Relaxed structures: SnSi3

The amount of Al in SnSi3 was varied, by putting it in place of one Sn atom (site 1 of 3) in cells of 36 and 24 atoms. In each cell the atoms and the lattice relaxed.

SnSi3 (Cm), relaxed in PBE (VASP):
{"group": "Cm", "cell": {"a": 11.331, "b": 4.049, "c": 13.276, "beta": 91.17}, "sites": [["Si", "2a", 0.0268, 0, 0.3935], ["Si", "2a", 0.0321, 0, 0.1045], ["Si", "2a", 0.0816, 0.5, 0.8478], ["Si", "2a", 0.0829, 0.5, 0.6713], ["Si", "2a", 0.2356, 0, 0.4191], ["Si", "2a", 0.2395, 0, 0.0639], ["Si", "2a", 0.2455, 0.5, 0.962], ["Si", "2a", 0.426, 0, 0.3363], ["Si", "2a", 0.4309, 0, 0.1569], ["Sn", "2a", 0.2487, 0.5, 0.5423], ["Sn", "2a", 0.4661, 0.5, 0.9131], ["Sn", "2a", 0.4842, 0.5, 0.5894]]}

Al substituting for Sn (site 1 of 3) in SnSi3 (Cm), 11.1% Al, relaxed in PBE (VASP):
36
Lattice="5.6529 -5.9847 0.0631 -5.6529 -5.9847 -0.0631 -0.1494 0 -13.3236" pbc="T T T"
Si -2.836 -7.98 -12.499
Si -2.836 -3.989 -12.499
Si 2.819 -5.985 -12.441
Si -0.487 -7.98 -11.949
Si 5.167 -5.985 -11.885
Si -0.487 -3.989 -11.949
Si 0.671 -9.974 -11.213
Si 0.673 -5.985 -11.217
Si 0.671 -1.995 -11.213
Si 0.756 -9.974 -8.832
Si 0.748 -5.985 -8.834
Si 0.756 -1.995 -8.832
Si -0.411 -7.981 -8.079
Si -0.411 -3.988 -8.079
Si 5.276 -5.985 -7.986
Si -2.766 -7.905 -7.736
Si 2.912 -5.985 -7.707
Si -2.766 -4.064 -7.736
Al -2.854 -5.985 -6.154
Sn 2.744 -7.994 -6.026
Sn 2.744 -3.975 -6.026
Sn 0.064 -7.928 -5.464
Sn -5.371 -5.985 -5.524
Sn 0.064 -4.041 -5.464
Si -0.988 -10.012 -4.404
Si -1.204 -5.985 -4.388
Si -0.988 -1.957 -4.404
Si -0.951 -9.978 -2.07
Si -0.952 -5.985 -2.071
Si -0.951 -1.992 -2.07
Sn 0.383 -7.98 -1.161
Sn -5.263 -5.985 -1.22
Sn 0.383 -3.989 -1.161
Si 2.883 -7.98 -0.491
Si -2.764 -5.985 -0.547
Si 2.883 -3.989 -0.491

Al substituting for Sn (site 1 of 3) in SnSi3 (Cm), 16.7% Al, relaxed in PBE (VASP):
24
Lattice="-5.6368 1.9914 -0.0653 -0.0066 7.9473 -0.0007 -0.1503 -3.9725 -13.3406" pbc="T T T"
Si -2.832 0 -12.515
Si -2.836 3.974 -12.517
Si -0.489 -0.001 -11.961
Si -0.494 3.974 -11.967
Si -4.968 0.003 -11.289
Si -4.973 3.98 -11.288
Si -4.882 0.005 -8.909
Si -4.88 3.984 -8.907
Si -0.407 0.002 -8.093
Si -0.397 3.977 -8.059
Si -2.753 4.057 -7.751
Si -2.756 -0.056 -7.745
Al -2.851 5.966 -6.164
Sn -2.901 2.009 -6.105
Sn -5.593 1.929 -5.533
Sn -5.384 6.022 -5.521
Si -0.987 2.034 -4.409
Si -1.187 5.889 -4.41
Si -0.959 1.99 -2.081
Si -0.962 5.955 -2.094
Sn -5.258 1.989 -1.229
Sn -5.253 5.967 -1.22
Si -2.764 1.987 -0.556
Si -2.758 5.958 -0.555
